Relaxed structures: ZrO2

The crystal structure of ZrO2 was changed from P42/nmc to rutile or anatase. The composition was held, and the atoms and the lattice relaxed within each structure's symmetry.

ZrO2 (I41/amd), relaxed in PBEsol (GPAW):
{"group": "I4_1/amd", "origin": 2, "cell": {"a": 3.99, "c": 10.622}, "sites": [["O", "8e", 0, 0.25, 0.1735], ["Zr", "4b", 0, 0.25, 0.375]]}
